Relaxed structures: Mg

The crystal structure of Mg was changed from P63/mmc to fcc, bcc, hcp or C2/m. The composition was held, and the atoms and the lattice relaxed within each structure's symmetry.

Mg (C2/m), relaxed in PBEsol (VASP):
{"group": "C2/m", "cell": {"a": 5.523, "b": 3.149, "c": 8.005, "beta": 103.66}, "sites": [["Mg", "2c", 0, 0, 0.5], ["Mg", "4i", 0.2204, 0, 0.1662]]}
